Tetragonal CaYPd4Si2P2 from first principles

This crystal was modelled from CaPd2SiP (I4mm) by making a 1 + 1 superlattice of Ca and Y (100) planes.

How was it computed?
r2SCAN: meta-GGA DFT (VASP), gave the structure
HSE06: hybrid DFT (VASP), at the r2SCAN geometry
PBEsol: plane-wave DFT (VASP), relaxed for itself
SevenNet-l3i5: machine-learned potential, relaxed for itself

Computing times, on virtual CPUs of a shared Intel Xeon server
Method | k-points | One run
r2SCAN (VASP) | 7×7×3 | not given
r2SCAN (GPAW) | 7×7×3 | 11 min on 8 CPUs
PBEsol (VASP) | 7×7×3 | not given
MN15-L (VASP) | 7×7×3 | not given
LAK (VASP) | 7×7×3 | not given
HSE06 (VASP) | 8×8×4 | not given
SevenNet-l3i5 | n/a | under 1 s on 1 CPU
One run is the wall time to compute the 10-atom cell from scratch, at fixed geometry with those k-points, plus any analysis of its bands, orbitals and charges, which differs between methods. HSE06 (VASP) takes its exact exchange from every second k-point along each axis.

The formation energy's elemental references include orthorhombic P. HSE06 tends to make a metal's bands too wide and its moments too large, so a GGA is often nearer to measurement. The density of states is a broadened average over interpolated bands, and can be 20% or more from the value at the Fermi level itself. A review of the runs doubts the density of states from r2SCAN (VASP), PBEsol (VASP), MN15-L (VASP) and LAK (VASP), as the k-mesh, or the interpolation on it, may be too coarse.

Where are the atoms?
The crystal is tetragonal (P4mm). Its primitive cell in POSCAR format:
CaYPd4Si2P2
1.0
-4.1045 0 0
0 0 -4.1045
0 -9.9758 0
Si P Y Ca Pd
2 2 1 1 4
Direct
0 0 0.6176
0.5 0.5 0.1184
0 0 0.3944
0.5 0.5 0.8941
0 0 0.001
0.5 0.5 0.4976
0.5 0 0.751
0 0.5 0.2474
0.5 0 0.2474
0 0.5 0.751

What does the calculation predict?
Formation energy (eV/atom): r2SCAN gives −0.979, PBEsol gives −0.988, SevenNet-l3i5 gives −0.924
Volume per atom (Å³): r2SCAN gives 16.81, PBEsol gives 16.41, SevenNet-l3i5 gives 17.14
Bulk modulus (GPa): SevenNet-l3i5 gives 125
Density of states within 0.4 eV of E_F (states/eV per atom): r2SCAN gives 0.40, HSE06 gives 0.30, PBEsol gives 0.42

It has no band gap in r2SCAN. It has none in HSE06 either.

What is known of its stability?
At 0 K, SevenNet-l3i5 finds no imaginary vibration in a supercell of 40 atoms.